Relaxed structures from a DFT study of interstitial W in LiNbO3 (R3c)

They can include metastable forms and reference structures, such as a clean host or a free molecule. Learned potentials proposed many of the starting structures, and made any amorphous part.

A periodic cell (Li16Nb16O48W, charge +4), relaxed in r2SCAN:
81
Lattice="-5.1376 -8.8986 0 -10.2753 0 0 -5.1376 -2.9662 -9.2559" pbc="T T T"
Nb -17.909 -10.365 -8.588
Nb -12.89 -10.329 -8.583
Nb -15.435 -6.001 -8.588
Nb -10.272 -5.93 -8.437
O -14.55 -10.564 -7.664
O -9.389 -10.456 -7.737
O -17.28 -8.817 -7.664
O -14.411 -7.323 -7.664
O -14.633 -4.439 -7.74
O -6.799 -2.908 -7.736
O -12.168 -8.888 -7.624
O -9.263 -7.295 -7.616
O -11.965 -6.135 -7.62
O -6.772 -6.095 -7.63
O -9.603 -4.374 -7.614
O -11.888 -2.818 -7.627
Li -10.287 -8.834 -6.968
Li -12.779 -4.469 -6.971
Li -7.753 -4.495 -6.964
Li -15.413 -8.902 -6.9
Nb -5.131 -2.964 -6.709
Nb -7.672 -7.496 -6.252
Nb -12.932 -7.407 -6.248
Nb -10.229 -2.897 -6.244
O -8.378 -5.871 -5.354
O -11.277 -4.324 -5.354
O -10.967 -10.36 -5.301
O -16.089 -10.309 -5.338
O -13.86 -8.776 -5.339
O -8.701 -8.782 -5.316
O -16.305 -7.613 -5.331
O -11.176 -7.604 -5.349
O -13.537 -5.88 -5.308
O -6.094 -4.319 -5.301
O -13.77 -3.124 -5.304
O -8.598 -3.141 -5.311
Li -10.276 -5.931 -4.746
Li -17.902 -10.329 -4.628
Li -12.932 -10.338 -4.625
Li -15.41 -6.03 -4.619
W -5.141 -2.969 -4.242
Nb -10.338 -8.714 -3.967
Nb -7.833 -4.595 -3.965
Nb -12.657 -4.484 -3.968
Nb -15.413 -8.898 -3.894
O -6.839 -9.131 -3.052
O -4.313 -4.427 -3.137
O -6.815 -2.952 -3.136
O -4.289 -1.521 -3.139
O -11.925 -9.079 -3.017
O -14.763 -7.316 -3.048
O -9.552 -7.321 -3.014
O -11.843 -5.865 -3.014
O -6.733 -5.789 -3.01
O -9.439 -4.612 -3.019
O -12.174 -2.939 -3.012
O -9.234 -1.356 -3.047
Li -7.675 -7.462 -2.315
Li -12.901 -7.419 -2.317
Li -10.256 -2.918 -2.311
Li -5.153 -2.969 -1.774
Nb -10.275 -5.933 -1.569
Nb -5.156 -5.938 -1.581
Nb -7.704 -1.466 -1.584
Nb -2.564 -1.494 -1.585
O -8.411 -8.833 -0.787
O -13.722 -6.104 -0.786
O -8.701 -2.866 -0.791
O -13.515 -8.843 -0.719
O -11.245 -7.318 -0.705
O -6.138 -7.286 -0.722
O -8.593 -6.086 -0.7
O -10.987 -4.404 -0.703
O -5.788 -4.396 -0.667
O -3.587 -2.817 -0.675
O -11.182 -1.684 -0.725
O -6.052 -1.694 -0.667
Li -15.417 -8.905 -0.326
Li -7.668 -4.4 -0.015
Li -2.63 -4.439 -0.02
Li -5.116 -0.058 -0.012

A periodic cell (Li16Nb16O48W, charge +2), relaxed in r2SCAN:
81
Lattice="-5.1376 -8.8986 0 -10.2753 0 0 -5.1376 -2.9662 -9.2559" pbc="T T T"
Li -7.733 -7.382 -9.249
Nb -17.805 -10.331 -8.639
Nb -12.895 -10.321 -8.587
Nb -15.437 -5.984 -8.569
Nb -10.273 -5.904 -8.445
O -14.646 -4.402 -7.77
O -14.539 -10.555 -7.66
O -9.324 -10.392 -7.714
O -17.265 -8.793 -7.67
O -14.416 -7.307 -7.651
O -6.759 -2.873 -7.746
O -12.168 -8.862 -7.637
O -9.27 -7.284 -7.633
O -11.954 -6.113 -7.604
O -6.792 -6.1 -7.648
O -9.568 -4.367 -7.616
O -11.859 -2.811 -7.629
Li -10.276 -8.814 -6.968
Li -7.698 -4.463 -6.97
Li -12.792 -4.446 -6.996
Li -15.431 -8.893 -6.889
Nb -5.067 -2.873 -6.721
Nb -12.891 -7.42 -6.231
Nb -7.725 -7.45 -6.216
Nb -10.225 -2.925 -6.218
O -6.065 -4.4 -5.466
O -8.732 -8.818 -5.351
O -11.105 -10.419 -5.302
O -16.09 -10.322 -5.331
O -13.868 -8.765 -5.33
O -16.323 -7.622 -5.334
O -11.17 -7.619 -5.339
O -13.541 -5.897 -5.309
O -8.386 -5.891 -5.347
O -11.251 -4.333 -5.34
O -13.759 -3.177 -5.332
O -8.579 -3.122 -5.318
Li -17.951 -10.37 -4.678
Li -10.239 -5.894 -4.668
Li -12.953 -10.324 -4.587
Li -15.393 -6.082 -4.632
W -5.276 -3.071 -4.229
Nb -7.578 -4.497 -4.006
Nb -12.746 -4.444 -3.988
Nb -15.438 -8.878 -3.889
Nb -10.328 -8.802 -3.931
O -6.868 -9.109 -3.058
O -11.824 -5.814 -3.052
O -4.321 -4.449 -3.062
O -4.296 -1.562 -3.136
O -11.943 -9.024 -2.997
O -9.551 -7.382 -3.01
O -14.742 -7.319 -3.04
O -6.685 -5.833 -3.023
O -9.347 -4.62 -2.984
O -12.167 -2.926 -3.032
O -6.939 -2.773 -3.03
O -9.291 -1.322 -3.003
Li -12.853 -7.369 -2.315
Li -7.682 -7.423 -2.298
Li -10.229 -2.936 -2.337
Li -5.192 -2.921 -1.789
Nb -10.21 -5.807 -1.7
Nb -5.138 -5.916 -1.564
Nb -7.718 -1.451 -1.564
Nb -2.579 -1.49 -1.608
O -8.411 -8.84 -0.771
O -13.716 -6.055 -0.767
O -13.527 -8.786 -0.724
O -11.239 -7.257 -0.741
O -6.132 -7.277 -0.719
O -8.587 -6.104 -0.708
O -10.977 -4.368 -0.714
O -5.82 -4.383 -0.661
O -8.709 -2.841 -0.744
O -3.595 -2.817 -0.682
O -11.211 -1.665 -0.725
O -6.061 -1.645 -0.622
Li -15.42 -8.893 -0.301
Li -10.252 -8.889 -0.019
Li -7.696 -4.414 -0.024

A periodic cell (Li16Nb16O48W, charge +2, atomic moments summing to 1.9 μB), relaxed in r2SCAN:
81
Lattice="-5.1376 -8.8986 0 -10.2753 0 0 -5.1376 -2.9662 -9.2559" pbc="T T T"
Nb -17.876 -10.35 -8.605
Nb -12.897 -10.301 -8.596
Nb -15.433 -5.995 -8.593
Nb -10.272 -5.918 -8.438
O -14.544 -10.55 -7.671
O -9.365 -10.462 -7.748
O -17.279 -8.808 -7.663
O -14.412 -7.309 -7.666
O -6.793 -6.113 -7.653
O -14.647 -4.432 -7.749
O -6.805 -2.879 -7.74
O -12.172 -8.848 -7.64
O -9.282 -7.299 -7.609
O -11.964 -6.098 -7.612
O -9.575 -4.376 -7.604
O -11.852 -2.812 -7.641
Li -10.283 -8.859 -6.962
Li -7.719 -4.484 -6.976
Li -12.801 -4.432 -6.978
Li -15.413 -8.886 -6.899
Nb -5.141 -2.945 -6.693
Nb -7.696 -7.453 -6.225
Nb -12.894 -7.385 -6.228
Nb -10.229 -2.918 -6.227
O -11.014 -10.323 -5.359
O -8.392 -5.875 -5.35
O -6.075 -4.396 -5.373
O -13.731 -3.082 -5.36
O -16.073 -10.306 -5.334
O -13.857 -8.751 -5.334
O -8.7 -8.8 -5.334
O -16.314 -7.609 -5.324
O -11.18 -7.574 -5.336
O -13.555 -5.856 -5.329
O -11.261 -4.308 -5.344
O -8.572 -3.114 -5.321
Li -17.908 -10.327 -4.652
Li -10.269 -5.907 -4.673
Li -12.916 -10.315 -4.638
Li -15.404 -6.021 -4.627
W -5.154 -2.975 -4.192
Nb -10.336 -8.83 -3.972
Nb -7.687 -4.518 -3.989
Nb -12.771 -4.406 -3.978
Nb -15.413 -8.885 -3.885
O -4.339 -4.518 -3.054
O -4.221 -1.492 -3.056
O -11.948 -9.066 -3.025
O -6.832 -9.097 -3.038
O -9.587 -7.363 -3.03
O -14.743 -7.327 -3.028
O -11.856 -5.793 -3.034
O -6.722 -5.802 -3.014
O -9.37 -4.626 -3.037
O -12.165 -2.907 -3.022
O -6.873 -2.875 -3.033
O -9.259 -1.35 -3.029
Li -12.855 -7.386 -2.322
Li -7.704 -7.428 -2.317
Li -10.242 -2.945 -2.332
Li -5.156 -2.941 -1.769
Nb -10.266 -5.896 -1.681
Nb -5.135 -5.906 -1.58
Nb -7.697 -1.474 -1.583
Nb -2.584 -1.474 -1.586
O -8.421 -8.827 -0.766
O -13.721 -6.075 -0.756
O -8.695 -2.863 -0.769
O -13.509 -8.824 -0.73
O -11.26 -7.274 -0.736
O -6.144 -7.272 -0.729
O -8.605 -6.097 -0.725
O -10.963 -4.385 -0.73
O -5.805 -4.381 -0.651
O -3.579 -2.817 -0.656
O -11.184 -1.67 -0.729
O -6.047 -1.66 -0.638
Li -15.411 -8.888 -0.31
Li -10.265 -8.896 -0.018
Li -7.693 -4.416 -0.018
Li -2.588 -4.427 0

A periodic cell (Li16Nb16O48W), relaxed in r2SCAN:
81
Lattice="-5.1376 -8.8986 0 -10.2753 0 0 -5.1376 -2.9662 -9.2559" pbc="T T T"
Nb -17.832 -10.355 -8.634
Nb -12.944 -10.262 -8.632
Nb -15.456 -6.066 -8.622
Nb -10.275 -5.934 -8.418
O -9.382 -10.489 -7.795
O -14.653 -4.443 -7.776
O -6.807 -2.889 -7.759
O -14.545 -10.564 -7.656
O -14.417 -7.319 -7.651
O -6.815 -6.15 -7.661
O -17.29 -8.824 -7.649
O -12.19 -8.832 -7.641
O -9.312 -7.322 -7.579
O -11.969 -6.085 -7.591
O -9.561 -4.401 -7.583
O -11.83 -2.828 -7.645
Li -10.296 -8.899 -6.969
Li -7.711 -4.5 -6.975
Li -12.817 -4.429 -6.975
Li -15.416 -8.903 -6.882
Nb -5.151 -2.963 -6.743
Nb -7.717 -7.452 -6.202
Nb -12.868 -7.387 -6.198
Nb -10.243 -2.959 -6.2
O -11.1 -10.361 -5.435
O -8.363 -5.886 -5.357
O -5.973 -4.472 -5.441
O -13.718 -2.97 -5.437
O -16.055 -10.319 -5.318
O -8.713 -8.834 -5.33
O -13.864 -8.748 -5.317
O -16.323 -7.638 -5.311
O -11.196 -7.589 -5.335
O -13.575 -5.837 -5.33
O -11.268 -4.303 -5.347
O -8.55 -3.136 -5.32
Li -10.269 -5.923 -4.704
Li -17.884 -10.318 -4.638
Li -12.945 -10.324 -4.638
Li -15.403 -6.065 -4.623
W -5.139 -2.984 -4.205
Nb -10.361 -9.031 -4.017
Nb -7.51 -4.454 -4.039
Nb -12.938 -4.291 -4.03
Nb -15.415 -8.9 -3.868
O -11.979 -9.079 -3.037
O -6.833 -9.096 -3.021
O -9.624 -7.416 -3.021
O -14.732 -7.345 -3.012
O -6.705 -5.836 -3.018
O -11.888 -5.75 -3.021
O -9.304 -4.628 -3.014
O -4.426 -4.53 -2.971
O -12.161 -2.891 -3.028
O -6.835 -2.818 -2.965
O -4.172 -1.561 -2.979
O -9.27 -1.374 -3.015
Li -12.838 -7.377 -2.324
Li -7.747 -7.423 -2.332
Li -10.247 -2.992 -2.338
Nb -10.283 -5.914 -1.901
Li -5.158 -2.969 -1.75
Nb -5.151 -5.922 -1.558
Nb -7.692 -1.484 -1.566
Nb -2.583 -1.497 -1.562
O -8.67 -2.877 -0.751
O -8.438 -8.858 -0.748
O -13.514 -8.824 -0.737
O -11.281 -7.272 -0.725
O -6.153 -7.303 -0.723
O -13.731 -6.07 -0.748
O -8.613 -6.136 -0.726
O -10.934 -4.388 -0.733
O -11.165 -1.677 -0.729
O -5.83 -4.396 -0.608
O -3.567 -2.851 -0.616
O -6.036 -1.659 -0.607
Li -15.406 -8.895 -0.279
Li -10.273 -8.876 -0.006
Li -12.828 -4.461 -0.006
Li -7.725 -4.449 -0.009

A periodic cell (Li16Nb16O48W, charge +6), relaxed in r2SCAN:
81
Lattice="-5.1376 -8.8986 0 -10.2753 0 0 -5.1376 -2.9662 -9.2559" pbc="T T T"
Nb -17.957 -10.364 -8.846
Nb -12.931 -10.297 -8.492
Nb -10.318 -6.049 -8.498
Nb -15.296 -5.909 -8.496
O -9.291 -10.66 -7.641
O -17.411 -8.893 -7.638
O -12.13 -8.818 -7.592
O -14.416 -7.334 -7.583
O -11.986 -6.099 -7.582
O -6.783 -6.13 -7.608
O -9.604 -4.418 -7.614
O -6.729 -2.813 -7.606
O -11.825 -2.742 -7.642
O -14.513 -10.488 -7.503
O -9.352 -7.323 -7.506
O -14.678 -4.448 -7.499
Li -10.244 -8.995 -7.088
Li -15.5 -8.877 -7.061
Li -12.786 -4.386 -7.073
Li -7.699 -4.451 -6.885
Li -17.981 -10.414 -6.51
Nb -12.844 -7.425 -6.272
Nb -7.604 -7.305 -6.321
Nb -10.247 -3.127 -6.331
Nb -5.283 -2.91 -6.328
O -10.894 -10.295 -5.301
O -13.809 -8.811 -5.288
O -16.32 -7.677 -5.3
O -11.164 -7.553 -5.28
O -13.568 -5.892 -5.285
O -8.367 -5.912 -5.305
O -11.33 -4.277 -5.291
O -6.133 -4.296 -5.319
O -8.64 -3.165 -5.305
O -16.39 -10.377 -5.209
O -8.512 -9.006 -5.205
O -13.643 -2.872 -5.201
Li -10.223 -5.868 -4.628
Li -5.225 -5.921 -4.646
Li -7.685 -1.557 -4.625
W -2.569 -1.487 -4.17
Nb -15.216 -8.842 -3.925
Nb -10.416 -8.753 -3.925
Nb -12.906 -4.653 -3.923
Nb -7.694 -4.435 -3.915
O -6.821 -9.155 -2.967
O -11.967 -9.082 -2.98
O -9.552 -7.384 -3
O -14.714 -7.339 -2.986
O -11.856 -5.831 -2.971
O -6.692 -5.806 -3.01
O -9.389 -4.664 -3.017
O -4.251 -4.566 -3.001
O -12.218 -2.86 -2.96
O -7.042 -2.895 -3.003
O -9.319 -1.384 -3.003
O -4.074 -1.333 -2.957
Li -12.843 -7.426 -2.359
Li -7.701 -7.402 -2.306
Li -10.263 -2.986 -2.322
Li -5.162 -2.963 -2.298
Nb -10.224 -5.858 -1.596
Nb -5.224 -5.927 -1.594
Nb -7.685 -1.549 -1.578
Nb -2.568 -1.481 -1.243
O -13.558 -8.864 -0.756
O -11.236 -7.319 -0.769
O -13.748 -6.084 -0.754
O -6.154 -7.27 -0.672
O -10.935 -4.391 -0.667
O -5.832 -4.377 -0.653
O -8.705 -2.878 -0.654
O -6.046 -1.697 -0.664
O -8.451 -8.829 -0.565
O -8.586 -6.107 -0.647
O -3.531 -2.899 -0.551
O -11.13 -1.611 -0.558
Li -5.119 -8.81 -0.013
Li -12.788 -4.496 -0.018
Li -7.705 -4.455 -0.04
Li -5.215 -0.034 -0.021

A periodic cell (Li16Nb16O48W, charge +1, atomic moments summing to 0.9 μB), relaxed in r2SCAN:
81
Lattice="-5.1376 -8.8986 0 -10.2753 0 0 -5.1376 -2.9662 -9.2559" pbc="T T T"
Li -7.723 -7.398 -9.244
Nb -17.822 -10.346 -8.631
Nb -12.936 -10.278 -8.624
Nb -15.438 -6 -8.591
Nb -10.276 -5.918 -8.421
O -9.361 -10.449 -7.764
O -14.648 -4.406 -7.785
O -14.544 -10.559 -7.66
O -17.277 -8.805 -7.659
O -14.42 -7.303 -7.659
O -6.802 -6.114 -7.66
O -6.798 -2.867 -7.742
O -12.187 -8.837 -7.64
O -9.289 -7.303 -7.601
O -11.965 -6.084 -7.59
O -9.561 -4.384 -7.595
O -11.833 -2.815 -7.639
Li -10.282 -8.861 -6.962
Li -7.697 -4.476 -6.967
Li -12.801 -4.414 -6.988
Li -15.424 -8.898 -6.892
Nb -5.133 -2.914 -6.726
Nb -12.883 -7.398 -6.222
Nb -7.707 -7.442 -6.212
Nb -10.227 -2.948 -6.198
O -5.998 -4.457 -5.454
O -8.369 -5.882 -5.353
O -13.722 -3.026 -5.421
O -11.024 -10.361 -5.339
O -16.06 -10.315 -5.322
O -13.851 -8.751 -5.321
O -8.71 -8.806 -5.332
O -16.311 -7.629 -5.324
O -11.182 -7.589 -5.337
O -13.574 -5.858 -5.331
O -11.253 -4.306 -5.342
O -8.546 -3.127 -5.317
Li -17.907 -10.324 -4.671
Li -10.26 -5.878 -4.675
Li -12.905 -10.327 -4.627
Li -15.404 -6.07 -4.61
W -5.154 -3.056 -4.207
Nb -10.332 -8.847 -3.963
Nb -7.534 -4.482 -4.023
Nb -12.895 -4.34 -4.039
Nb -15.421 -8.891 -3.878
O -4.253 -1.526 -3.065
O -6.844 -9.093 -3.037
O -11.951 -9.042 -3.02
O -9.589 -7.383 -3.035
O -14.737 -7.341 -3.015
O -11.858 -5.759 -3.032
O -6.698 -5.838 -3.012
O -9.306 -4.616 -2.994
O -4.398 -4.537 -2.969
O -12.191 -2.891 -3.042
O -6.845 -2.807 -2.998
O -9.264 -1.354 -3.018
Li -10.244 -2.948 -2.356
Li -12.839 -7.356 -2.318
Li -7.714 -7.413 -2.307
Nb -10.298 -5.816 -1.794
Li -5.181 -2.949 -1.752
Nb -7.699 -1.474 -1.576
Nb -2.587 -1.494 -1.592
Nb -5.144 -5.922 -1.547
O -8.436 -8.85 -0.768
O -13.718 -6.069 -0.751
O -8.694 -2.86 -0.758
O -13.507 -8.817 -0.73
O -11.258 -7.262 -0.732
O -6.157 -7.3 -0.724
O -8.623 -6.124 -0.724
O -10.973 -4.357 -0.724
O -3.59 -2.83 -0.654
O -11.193 -1.667 -0.733
O -5.827 -4.393 -0.614
O -6.047 -1.657 -0.615
Li -15.412 -8.896 -0.309
Li -10.268 -8.88 -0.01
Li -7.72 -4.438 -0.031

A periodic cell (Li16Nb16O48W, charge +3, atomic moments summing to 0.9 μB), relaxed in r2SCAN:
81
Lattice="-5.1376 -8.8986 0 -10.2753 0 0 -5.1376 -2.9662 -9.2559" pbc="T T T"
Li -7.744 -7.386 -9.252
Nb -17.874 -10.342 -8.607
Nb -12.879 -10.327 -8.581
Nb -15.433 -5.988 -8.58
Nb -10.269 -5.913 -8.434
O -14.541 -10.549 -7.668
O -9.357 -10.429 -7.724
O -17.277 -8.801 -7.666
O -14.411 -7.31 -7.661
O -14.637 -4.425 -7.744
O -6.77 -2.883 -7.748
O -12.166 -8.866 -7.634
O -9.268 -7.291 -7.621
O -11.958 -6.115 -7.608
O -6.783 -6.098 -7.638
O -9.577 -4.368 -7.606
O -11.861 -2.807 -7.639
Li -10.28 -8.828 -6.969
Li -7.714 -4.474 -6.975
Li -12.781 -4.445 -6.995
Li -15.425 -8.882 -6.897
Nb -5.094 -2.926 -6.691
Nb -7.701 -7.463 -6.23
Nb -12.911 -7.406 -6.239
Nb -10.223 -2.894 -6.24
O -11.262 -4.314 -5.357
O -6.114 -4.344 -5.379
O -11.032 -10.377 -5.306
O -16.084 -10.305 -5.334
O -13.864 -8.762 -5.333
O -8.716 -8.797 -5.333
O -16.316 -7.607 -5.328
O -11.176 -7.604 -5.343
O -13.542 -5.879 -5.312
O -8.395 -5.882 -5.343
O -13.75 -3.12 -5.323
O -8.587 -3.115 -5.314
Li -17.93 -10.341 -4.663
Li -10.26 -5.909 -4.703
Li -12.93 -10.319 -4.609
Li -15.402 -6.04 -4.63
W -5.195 -3.008 -4.221
Nb -10.336 -8.757 -3.961
Nb -12.685 -4.454 -3.992
Nb -7.724 -4.535 -3.984
Nb -15.424 -8.882 -3.89
O -4.314 -4.441 -3.104
O -6.893 -2.862 -3.055
O -4.29 -1.531 -3.122
O -11.935 -9.05 -3.008
O -6.85 -9.109 -3.05
O -9.558 -7.357 -3.007
O -14.754 -7.307 -3.045
O -11.84 -5.83 -3.037
O -6.705 -5.787 -3.019
O -9.393 -4.628 -3.024
O -12.169 -2.928 -3.018
O -9.265 -1.335 -3.022
Li -12.871 -7.397 -2.318
Li -7.678 -7.431 -2.31
Li -10.237 -2.933 -2.331
Li -5.166 -2.927 -1.769
Nb -10.244 -5.882 -1.622
Nb -5.14 -5.915 -1.575
Nb -7.708 -1.462 -1.578
Nb -2.57 -1.486 -1.595
O -8.41 -8.829 -0.776
O -13.713 -6.07 -0.778
O -8.707 -2.858 -0.771
O -13.516 -8.813 -0.724
O -11.244 -7.277 -0.725
O -6.131 -7.27 -0.726
O -8.584 -6.087 -0.713
O -10.979 -4.386 -0.71
O -5.797 -4.378 -0.664
O -3.589 -2.81 -0.673
O -11.194 -1.673 -0.725
O -6.056 -1.666 -0.639
Li -15.417 -8.896 -0.329
Li -7.677 -4.404 -0.02
Li -5.118 -0.014 -0.023

A periodic cell (Li16Nb16O48W, charge +5, atomic moments summing to 0.9 μB), relaxed in r2SCAN:
81
Lattice="-5.1376 -8.8986 0 -10.2753 0 0 -5.1376 -2.9662 -9.2559" pbc="T T T"
Nb -17.873 -10.362 -8.611
Nb -12.91 -10.3 -8.606
Nb -15.451 -6.035 -8.609
Nb -10.273 -5.929 -8.415
O -14.545 -10.564 -7.664
O -9.399 -10.455 -7.743
O -17.281 -8.819 -7.665
O -14.413 -7.319 -7.663
O -14.63 -4.428 -7.747
O -6.791 -2.913 -7.74
O -12.177 -8.893 -7.618
O -9.26 -7.295 -7.599
O -11.966 -6.137 -7.603
O -6.763 -6.099 -7.621
O -9.603 -4.37 -7.598
O -11.889 -2.807 -7.62
Li -10.297 -8.827 -6.974
Li -12.77 -4.465 -6.976
Li -7.754 -4.504 -6.968
Li -15.413 -8.901 -6.89
Nb -5.129 -2.962 -6.814
Nb -7.672 -7.51 -6.246
Nb -12.944 -7.402 -6.242
Nb -10.218 -2.889 -6.24
O -8.367 -5.871 -5.353
O -11.284 -4.315 -5.355
O -10.938 -10.41 -5.298
O -16.085 -10.309 -5.335
O -13.863 -8.773 -5.335
O -8.699 -8.795 -5.304
O -16.308 -7.617 -5.327
O -11.18 -7.615 -5.349
O -13.547 -5.878 -5.294
O -6.068 -4.266 -5.298
O -13.828 -3.127 -5.303
O -8.591 -3.133 -5.297
Li -10.278 -5.932 -4.784
Li -17.904 -10.342 -4.633
Li -12.923 -10.332 -4.63
Li -15.423 -6.025 -4.627
W -5.144 -2.969 -4.175
Nb -10.338 -8.706 -3.98
Nb -7.842 -4.602 -3.979
Nb -12.647 -4.486 -3.983
Nb -15.414 -8.899 -3.89
O -4.32 -4.398 -3.112
O -6.789 -2.961 -3.109
O -4.309 -1.54 -3.116
O -11.914 -9.098 -3.022
O -6.838 -9.142 -3.046
O -14.774 -7.312 -3.041
O -9.549 -7.321 -3.015
O -11.844 -5.866 -3.014
O -6.725 -5.77 -3.014
O -9.442 -4.609 -3.019
O -12.196 -2.941 -3.015
O -9.226 -1.351 -3.038
Li -7.668 -7.467 -2.334
Li -12.908 -7.424 -2.336
Li -10.256 -2.91 -2.328
Li -5.149 -2.969 -1.722
Nb -10.275 -5.933 -1.595
Nb -5.16 -5.94 -1.568
Nb -7.705 -1.464 -1.57
Nb -2.56 -1.495 -1.571
O -8.409 -8.829 -0.785
O -13.72 -6.109 -0.785
O -8.703 -2.868 -0.787
O -13.51 -8.836 -0.715
O -11.233 -7.322 -0.707
O -6.146 -7.287 -0.717
O -8.596 -6.073 -0.703
O -10.996 -4.41 -0.707
O -3.583 -2.811 -0.654
O -11.175 -1.687 -0.721
O -5.781 -4.401 -0.647
O -6.057 -1.697 -0.647
Li -15.415 -8.905 -0.448
Li -7.662 -4.386 -0.014
Li -2.646 -4.443 -0.021
Li -5.106 -0.069 -0.013

A periodic cell (Li16Nb16O48W, charge +6), relaxed in r2SCAN:
81
Lattice="-5.1376 -8.8986 0 -10.2753 0 0 -5.1376 -2.9662 -9.2559" pbc="T T T"
Li -7.657 -7.398 -9.109
Li -10.253 -2.926 -8.83
Nb -17.939 -10.382 -8.515
Nb -15.334 -5.937 -8.537
Nb -10.211 -5.875 -8.528
Nb -12.79 -10.375 -8.394
O -9.326 -10.575 -7.669
O -17.25 -8.829 -7.684
O -12.064 -8.832 -7.654
O -14.342 -7.291 -7.666
O -9.217 -7.23 -7.67
O -11.915 -6.081 -7.666
O -6.732 -6.105 -7.666
O -14.637 -4.379 -7.662
O -6.672 -2.89 -7.677
O -14.474 -10.532 -7.59
O -9.564 -4.347 -7.62
O -11.779 -2.819 -7.583
Li -10.141 -8.87 -7.161
Li -15.387 -8.838 -7.025
Li -7.695 -4.49 -7.019
Li -12.767 -4.424 -7.019
Nb -7.627 -7.381 -6.251
Nb -12.724 -7.317 -6.299
Nb -5.059 -3.105 -6.297
Nb -10.318 -2.921 -6.161
O -10.991 -10.389 -5.415
O -8.648 -8.78 -5.405
O -16.237 -7.605 -5.353
O -8.309 -5.854 -5.351
O -13.721 -8.754 -5.349
O -11.097 -7.549 -5.33
O -13.468 -5.858 -5.332
O -11.215 -4.335 -5.287
O -6.058 -4.35 -5.298
O -13.7 -3.15 -5.319
O -8.557 -3.087 -5.311
O -16.073 -10.317 -5.224
Li -17.954 -10.365 -4.69
Li -15.359 -5.948 -4.687
Li -10.182 -5.919 -4.704
Li -7.673 -1.473 -4.597
Nb -10.286 -9.094 -4.246
Nb -15.137 -8.827 -4.059
Nb -12.807 -4.45 -3.978
Nb -7.755 -4.289 -4.036
O -12.11 -2.876 -3.054
O -11.765 -9.066 -3.014
O -6.815 -8.844 -2.996
O -9.324 -7.416 -2.997
O -14.7 -7.321 -3.012
O -6.789 -5.957 -3.015
O -11.797 -5.822 -3.017
O -9.308 -4.679 -3.01
O -4.223 -4.625 -3.038
O -6.973 -2.92 -3.014
O -9.181 -1.297 -3.028
O -4.079 -1.272 -3.034
Li -12.78 -7.496 -2.351
Li -5.123 -2.923 -2.361
Li -10.151 -2.901 -2.347
W -7.648 -7.383 -2.223
Li -10.253 -8.964 -1.664
Nb -10.398 -5.844 -1.619
Nb -4.928 -5.805 -1.597
Nb -2.477 -1.654 -1.635
Nb -7.658 -1.474 -1.574
O -8.319 -8.759 -0.848
O -6.179 -7.264 -0.837
O -8.509 -6.198 -0.83
O -13.435 -8.799 -0.73
O -11.098 -7.367 -0.731
O -13.626 -6.074 -0.687
O -10.948 -4.374 -0.676
O -5.764 -4.378 -0.721
O -3.5 -2.855 -0.692
O -8.654 -2.838 -0.728
O -11.111 -1.642 -0.736
O -5.921 -1.568 -0.725
Li -15.345 -8.88 -0.096
Li -7.643 -4.441 -0.087

A periodic cell (Li16Nb16O48W, charge +3, atomic moments summing to 0.9 μB), relaxed in r2SCAN:
81
Lattice="-5.1376 -8.8986 0 -10.2753 0 0 -5.1376 -2.9662 -9.2559" pbc="T T T"
Nb -17.972 -10.355 -8.789
Nb -10.41 -5.751 -8.695
Nb -12.928 -10.471 -8.628
Nb -15.398 -5.929 -8.535
O -12.065 -8.889 -7.799
O -14.577 -10.538 -7.683
O -17.436 -8.836 -7.662
O -9.477 -7.335 -7.666
O -11.983 -6.129 -7.712
O -14.731 -4.316 -7.663
O -9.672 -4.328 -7.68
O -6.728 -2.823 -7.672
O -9.446 -10.338 -7.591
O -14.463 -7.258 -7.61
O -6.831 -6.09 -7.643
O -11.991 -2.731 -7.629
Li -15.458 -8.89 -6.995
Li -7.777 -4.41 -6.976
Li -12.833 -4.479 -6.922
W -10.37 -8.73 -6.702
Li -17.989 -10.343 -6.255
Nb -12.804 -7.496 -6.308
Nb -7.688 -7.33 -6.281
Nb -5.151 -3.038 -6.274
Nb -10.291 -2.932 -6.232
O -16.231 -10.295 -5.382
O -11.001 -10.223 -5.443
O -13.818 -8.8 -5.37
O -16.334 -7.585 -5.35
O -8.445 -5.854 -5.37
O -13.466 -5.836 -5.379
O -11.289 -4.275 -5.356
O -8.631 -3.12 -5.35
O -8.716 -8.844 -5.339
O -6.148 -4.304 -5.337
O -13.757 -3.005 -5.349
O -11.046 -7.539 -5.218
Li -12.861 -10.376 -4.657
Li -15.353 -5.941 -4.652
Li -10.289 -5.83 -4.606
Li -2.578 -1.545 -4.191
Nb -15.458 -8.863 -3.963
Nb -12.878 -4.516 -3.962
Nb -7.733 -4.437 -3.931
Nb -10.237 -8.873 -3.734
O -14.772 -7.351 -3.078
O -6.768 -5.804 -3.059
O -4.292 -4.639 -3.109
O -7.062 -2.889 -3.053
O -9.309 -1.37 -3.064
O -6.809 -9.122 -3.012
O -11.967 -9.05 -3.018
O -11.846 -5.791 -3.023
O -9.423 -4.615 -3.035
O -12.216 -2.922 -2.985
O -9.527 -7.367 -2.904
O -4.167 -1.406 -2.946
Li -12.891 -7.368 -2.488
Li -10.345 -2.953 -2.39
Li -5.185 -3.018 -2.414
Li -7.646 -7.458 -2.319
Nb -7.844 -1.481 -1.684
Nb -5.209 -5.902 -1.647
Nb -10.25 -5.838 -1.608
Nb -2.546 -1.572 -1.55
O -6.174 -7.281 -0.782
O -13.774 -6.073 -0.79
O -5.844 -4.34 -0.791
O -8.407 -8.858 -0.72
O -13.624 -8.834 -0.739
O -11.286 -7.262 -0.726
O -8.638 -6.053 -0.663
O -10.976 -4.357 -0.675
O -8.716 -2.842 -0.708
O -11.159 -1.648 -0.682
O -6.096 -1.597 -0.745
O -3.553 -2.872 -0.609
Li -5.227 -8.868 -0.054
Li -10.296 -8.835 -0.014
Li -12.861 -4.467 -0.038
Li -7.682 -4.443 -0.039
